Relaxed structures: LuAuSi

In LuAuSi, one Si atom in 8 was replaced by Ga, Ge or In. All runs used one cell of 24 atoms, in which the atoms and the lattice relaxed.

LuAuSi (P-6m2), relaxed in r2SCAN:
{"group": "P-6m2", "cell": {"a": 4.282, "c": 7.177}, "sites": [["Au", "2h", "1/3", "2/3", 0.2182], ["Lu", "1a", 0, 0, 0], ["Lu", "1b", 0, 0, 0.5], ["Si", "2i", "2/3", "1/3", 0.2877]]}

LuAuSi (P-6m2), relaxed in PBEsol:
{"group": "P-6m2", "cell": {"a": 4.272, "c": 7.03}, "sites": [["Au", "2h", "1/3", "2/3", 0.2192], ["Lu", "1a", 0, 0, 0], ["Lu", "1b", 0, 0, 0.5], ["Si", "2i", "2/3", "1/3", 0.2858]]}

LuAuSi (P-6m2), relaxed in HSE06:
{"group": "P-6m2", "cell": {"a": 4.302, "c": 7.153}, "sites": [["Au", "2g", 0, 0, 0.2179], ["Lu", "1e", "2/3", "1/3", 0], ["Lu", "1f", "2/3", "1/3", 0.5], ["Si", "2h", "1/3", "2/3", 0.2907]]}

Ga substituting for Si in LuAuSi (P-6m2), 1 in 8, relaxed in r2SCAN:
24
Lattice="-4.2903 0 -7.1978 4.2903 0 -7.1978 4.2903 -7.4279 0" pbc="T T T"
Lu 4.293 -7.421 -14.376
Lu 2.145 -3.724 -10.794
Lu -0.025 -0.004 -10.797
Si 2.145 -6.188 -9.257
Si 6.435 -6.191 -9.34
Si 0.003 -2.475 -9.282
Si 4.288 -2.475 -9.282
Au 0.006 -4.95 -8.763
Au 4.285 -4.95 -8.763
Au -2.145 -1.236 -8.756
Au 2.145 -1.242 -8.761
Lu 4.288 -7.421 -7.178
Lu 2.145 -3.724 -7.174
Au -0.036 -4.93 -5.63
Au 4.326 -4.93 -5.63
Au -2.145 -1.282 -5.633
Au 2.145 -1.238 -5.629
Ga 2.145 -6.193 -5.087
Si 6.435 -6.184 -5.144
Si -0.007 -2.476 -5.122
Si 4.297 -2.476 -5.122
Lu 2.145 -3.696 -3.605
Lu 0.025 -0.004 -3.6
Lu 2.145 -3.722 -0.022

Ga substituting for Si in LuAuSi (P-6m2), 1 in 8, relaxed in PBEsol:
24
Lattice="-4.2791 0 -7.058 4.2791 0 -7.058 4.2791 -7.4101 0.0001" pbc="T T T"
Lu 4.281 -7.404 -14.099
Lu 2.14 -3.707 -10.584
Lu -0.016 -0.007 -10.587
Si 2.14 -6.174 -9.083
Si 6.419 -6.175 -9.142
Si 0.001 -2.47 -9.093
Si 4.278 -2.47 -9.093
Au 0.005 -4.94 -8.597
Au 4.274 -4.94 -8.597
Au -2.14 -1.232 -8.591
Au 2.14 -1.237 -8.591
Lu 4.277 -7.404 -7.041
Lu 2.14 -3.714 -7.038
Au -0.037 -4.918 -5.517
Au 4.316 -4.918 -5.517
Au -2.14 -1.278 -5.522
Au 2.14 -1.234 -5.515
Ga 2.14 -6.177 -5.004
Si 6.419 -6.171 -5.036
Si -0.005 -2.47 -5.029
Si 4.284 -2.47 -5.029
Lu 2.14 -3.689 -3.534
Lu 0.017 -0.007 -3.529
Lu 2.14 -3.712 -0.021

Ga substituting for Si in LuAuSi (P-6m2), 1 in 8, relaxed in HSE06:
24
Lattice="-4.3095 -0.0001 -7.1897 4.3095 -0.0001 -7.1897 4.3095 -7.4616 -0.0001" pbc="T T T"
Lu 4.309 -7.457 -14.361
Lu 2.155 -3.733 -10.782
Lu -0.01 -0.004 -10.783
Si 2.155 -6.217 -9.279
Si 6.464 -6.218 -9.325
Si 0.001 -2.488 -9.286
Si 4.309 -2.488 -9.286
Au 0.008 -4.973 -8.751
Au 4.301 -4.973 -8.751
Au -2.155 -1.24 -8.751
Au 2.155 -1.249 -8.749
Lu 4.31 -7.456 -7.171
Lu 2.155 -3.737 -7.165
Au -0.039 -4.952 -5.622
Au 4.349 -4.952 -5.622
Au -2.155 -1.29 -5.628
Au 2.155 -1.243 -5.615
Ga 2.155 -6.22 -5.102
Si 6.464 -6.212 -5.105
Si -0.006 -2.489 -5.101
Si 4.316 -2.489 -5.101
Lu 2.155 -3.722 -3.599
Lu 0.01 -0.004 -3.593
Lu 2.155 -3.738 -0.023

Ge substituting for Si in LuAuSi (P-6m2), 1 in 8, relaxed in r2SCAN:
24
Lattice="-4.2926 -0.0001 -7.1824 4.2926 -0.0001 -7.1824 4.2926 -7.4342 -0.0001" pbc="T T T"
Lu 2.146 -3.724 -10.774
Lu -0.025 -0.007 -10.77
Si 0.002 -2.478 -9.255
Si 4.291 -2.478 -9.255
Si 2.146 -6.194 -9.235
Si 6.439 -6.196 -9.243
Au 0.002 -4.958 -8.752
Au 4.29 -4.958 -8.752
Au -2.146 -1.236 -8.736
Au 2.146 -1.239 -8.747
Lu 0.001 -7.432 -7.179
Lu 4.292 -7.432 -7.179
Lu 2.146 -3.72 -7.181
Au -0.048 -4.926 -5.636
Au 4.34 -4.926 -5.636
Au -2.146 -1.298 -5.637
Au 2.146 -1.242 -5.622
Ge 2.146 -6.198 -5.061
Si 6.439 -6.203 -5.126
Si 0.005 -2.473 -5.111
Si 4.288 -2.473 -5.111
Lu 2.146 -3.696 -3.59
Lu 0.025 -0.007 -3.587
Lu 2.146 -3.72 -0.021

Ge substituting for Si in LuAuSi (P-6m2), 1 in 8, relaxed in PBEsol:
24
Lattice="-4.283 0 -7.0347 4.283 0 -7.0347 4.283 -7.4177 0" pbc="T T T"
Lu 2.141 -3.71 -10.552
Lu -0.015 -0.007 -10.549
Si 2.141 -6.181 -9.043
Si 6.424 -6.181 -9.025
Si 0 -2.473 -9.05
Si 4.283 -2.473 -9.05
Au 0.004 -4.947 -8.58
Au 4.279 -4.947 -8.58
Au -2.141 -1.233 -8.567
Au 2.141 -1.237 -8.574
Lu 0 -7.416 -7.032
Lu 4.283 -7.416 -7.032
Lu 2.141 -3.711 -7.033
Au -0.045 -4.917 -5.511
Au 4.328 -4.917 -5.511
Au -2.141 -1.291 -5.512
Au 2.141 -1.238 -5.497
Ge 2.141 -6.183 -4.983
Si 6.424 -6.19 -5.026
Si 0.006 -2.467 -5.02
Si 4.277 -2.467 -5.02
Lu 2.142 -3.693 -3.517
Lu 0.015 -0.007 -3.514
Lu 2.141 -3.711 -0.02

Ge substituting for Si in LuAuSi (P-6m2), 1 in 8, relaxed in HSE06:
24
Lattice="-4.3125 0.0001 -7.1598 4.3125 0.0001 -7.1598 4.3125 -7.4694 0.0001" pbc="T T T"
Lu 0 0 -14.316
Lu 2.156 -3.733 -10.74
Lu -0.015 -0.009 -10.735
Si 2.156 -6.223 -9.243
Si 6.469 -6.224 -9.229
Si 0.001 -2.491 -9.243
Si 4.312 -2.491 -9.243
Au 0.003 -4.983 -8.721
Au 4.309 -4.983 -8.721
Au -2.156 -1.24 -8.711
Au 2.156 -1.244 -8.716
Lu 2.156 -3.735 -7.158
Lu 0 0 -7.156
Au -0.046 -4.952 -5.618
Au 4.359 -4.952 -5.618
Au -2.156 -1.299 -5.619
Au 2.156 -1.246 -5.602
Si 6.469 -6.23 -5.076
Si 0.004 -2.486 -5.077
Si 4.308 -2.486 -5.077
Ge 2.156 -6.225 -5.041
Lu 2.156 -3.716 -3.579
Lu 0.015 -0.009 -3.576
Lu 2.156 -3.735 -0.02

In substituting for Si in LuAuSi (P-6m2), 1 in 8, relaxed in r2SCAN:
24
Lattice="-4.3173 -0.0007 -7.2383 4.3173 -0.0007 -7.2383 4.3173 -7.4692 -0.0008" pbc="T T T"
Lu 2.159 -3.759 -10.861
Lu -0.115 -0.039 -10.824
Si 6.476 -6.225 -9.408
Si 0.012 -2.495 -9.315
Si 4.305 -2.495 -9.315
Si 2.159 -6.213 -9.249
Au 0.011 -4.981 -8.818
Au 4.306 -4.981 -8.818
Au -2.159 -1.24 -8.77
Au 2.159 -1.249 -8.824
Lu 4.335 -7.466 -7.217
Lu 8.617 -7.466 -7.217
Lu 2.159 -3.731 -7.218
Au -0.1 -4.916 -5.69
Au 4.417 -4.916 -5.69
Au -2.159 -1.377 -5.7
Au 2.159 -1.247 -5.665
Si 6.476 -6.22 -5.216
Si -0.007 -2.487 -5.171
Si 4.324 -2.487 -5.171
In 2.159 -6.236 -5.086
Lu 2.159 -3.629 -3.602
Lu 0.115 -0.038 -3.586
Lu 2.159 -3.755 -0.062

In substituting for Si in LuAuSi (P-6m2), 1 in 8, relaxed in PBEsol:
24
Lattice="-4.3054 0.0001 -7.0923 4.3054 0.0001 -7.0923 4.3054 -7.4523 0.0001" pbc="T T T"
Lu 2.153 -3.735 -10.639
Lu -0.094 -0.042 -10.607
Si 6.458 -6.208 -9.196
Si 2.153 -6.199 -9.083
Si 0.009 -2.49 -9.119
Si 4.297 -2.49 -9.119
Au 0.01 -4.971 -8.642
Au 4.296 -4.971 -8.642
Au -2.153 -1.234 -8.597
Au 2.153 -1.243 -8.645
Lu 4.323 -7.45 -7.074
Lu 8.594 -7.45 -7.074
Lu 2.153 -3.719 -7.078
Au -0.103 -4.906 -5.571
Au 4.408 -4.906 -5.571
Au -2.153 -1.369 -5.578
Au 2.153 -1.242 -5.549
Si 6.458 -6.209 -5.084
Si -0.003 -2.481 -5.069
Si 4.308 -2.481 -5.069
In 2.153 -6.217 -5.009
Lu 2.153 -3.628 -3.53
Lu 0.094 -0.042 -3.515
Lu 2.153 -3.742 -0.06

In substituting for Si in LuAuSi (P-6m2), 1 in 8, relaxed in HSE06:
24
Lattice="-4.3361 -0.0003 -7.2244 4.3361 -0.0003 -7.2244 4.3361 -7.5046 -0.0003" pbc="T T T"
Lu 2.168 -3.762 -10.839
Lu -0.088 -0.039 -10.804
Si 6.504 -6.252 -9.383
Si 2.168 -6.243 -9.277
Si 0.009 -2.508 -9.312
Si 4.328 -2.508 -9.312
Au 0.014 -5.005 -8.799
Au 4.322 -5.005 -8.799
Au 2.168 -1.255 -8.804
Au -2.168 -1.242 -8.758
Lu 4.356 -7.503 -7.203
Lu 8.653 -7.503 -7.203
Lu 2.168 -3.744 -7.205
Au -0.103 -4.941 -5.674
Au 4.439 -4.941 -5.674
Au -2.168 -1.378 -5.685
Au 2.168 -1.251 -5.647
Si 6.504 -6.248 -5.161
In 2.168 -6.261 -5.101
Si -0.006 -2.5 -5.144
Si 4.343 -2.5 -5.144
Lu 2.168 -3.662 -3.595
Lu 0.088 -0.039 -3.579
Lu 2.168 -3.77 -0.061
